Relaxed structures: Mo3SSe4Te

In Mo3SSe4Te, every Mo atom was replaced by Re or Pt. Each began in the structure of Mo3SSe4Te, and the atoms and the lattice relaxed within its symmetry.

Pt3SSe4Te (Cm), unstable to distortion according to a learned potential, relaxed in PBE+D3(BJ) (VASP):
{"group": "Cm", "cell": {"a": 11.316, "b": 3.548, "c": 10.66, "beta": 117.57}, "sites": [["Pt", "2a", 0.0856, 0.5, 0.122], ["Pt", "2a", 0.2237, 0, 0.505], ["Pt", "2a", 0.3886, 0.5, 0.7243], ["S", "2a", 0.3548, 0.5, 0.4852], ["Se", "2a", 0.0356, 0, 0.2615], ["Se", "2a", 0.043, 0.5, 0.8608], ["Se", "2a", 0.1231, 0.5, 0.5878], ["Se", "2a", 0.2593, 0, 0.1672], ["Te", "2a", 0.3209, 0, 0.9526]]}
